Relaxed structures: SnSeTe

Biaxial strain was applied to SnSeTe in the (0001) plane. Positive strain is tensile. The atoms and the rest of the lattice relaxed, so that the only stress is the imposed one.

SnSeTe (P3m1), -2% biaxial strain in the (0001) plane, relaxed in PBE+D3(BJ) (GPAW) (doubtful):
{"group": "P3m1", "cell": {"a": 4.037, "c": 5.754}, "sites": [["Se", "1a", 0, 0, 0.2872], ["Sn", "1b", "1/3", "2/3", 0.0121], ["Te", "1c", "2/3", "1/3", 0.7007]]}

SnSeTe (P3m1), -1% biaxial strain in the (0001) plane, relaxed in PBE+D3(BJ) (GPAW) (doubtful):
{"group": "P3m1", "cell": {"a": 4.079, "c": 5.592}, "sites": [["Se", "1a", 0, 0, 0.2957], ["Sn", "1b", "1/3", "2/3", 0.012], ["Te", "1c", "2/3", "1/3", 0.6923]]}

SnSeTe (P3m1), +1% biaxial strain in the (0001) plane, relaxed in PBE+D3(BJ) (GPAW):
{"group": "P3m1", "cell": {"a": 4.161, "c": 5.423}, "sites": [["Se", "1a", 0, 0, 0.3004], ["Sn", "1b", "1/3", "2/3", 0.012], ["Te", "1c", "2/3", "1/3", 0.6875]]}

SnSeTe (P3m1), +2% biaxial strain in the (0001) plane, relaxed in PBE+D3(BJ) (GPAW):
{"group": "P3m1", "cell": {"a": 4.202, "c": 5.353}, "sites": [["Se", "1a", 0, 0, 0.3014], ["Sn", "1b", "1/3", "2/3", 0.0121], ["Te", "1c", "2/3", "1/3", 0.6865]]}

SnSeTe (P3m1), +2% biaxial strain in the (0001) plane, other dimensions held, relaxed in PBE+D3(BJ) (GPAW):
{"group": "P3m1", "cell": {"a": 4.202, "c": 5.494}, "sites": [["Se", "1a", 0, 0, 0.2976], ["Sn", "1b", "1/3", "2/3", 0.0118], ["Te", "1c", "2/3", "1/3", 0.6906]]}
